Relaxed structures: PbCdSnTe3

In PbCdSnTe3, every Te atom was replaced by S or Se. Each began in the structure of PbCdSnTe3, and the atoms and the lattice relaxed within its symmetry.

PbCdSnS3 (Imm2), unstable to distortion according to a learned potential, relaxed in PBEsol (VASP):
{"group": "Imm2", "cell": {"a": 3.998, "b": 5.773, "c": 12.026}, "sites": [["Cd", "2b", 0, 0.5, 0.3358], ["Pb", "2b", 0, 0.5, 0.0015], ["S", "2a", 0, 0, 0.3267], ["S", "2a", 0, 0, 0.6828], ["S", "2a", 0, 0, 0.9843], ["Sn", "2b", 0, 0.5, 0.6688]]}

PbCdSnSe3 (Imm2), relaxed in PBEsol (VASP):
{"group": "Imm2", "cell": {"a": 4.162, "b": 5.976, "c": 12.436}, "sites": [["Cd", "2b", 0, 0.5, 0.3356], ["Pb", "2b", 0, 0.5, 0.0013], ["Se", "2a", 0, 0, 0.3274], ["Se", "2a", 0, 0, 0.6815], ["Se", "2a", 0, 0, 0.9868], ["Sn", "2b", 0, 0.5, 0.6674]]}
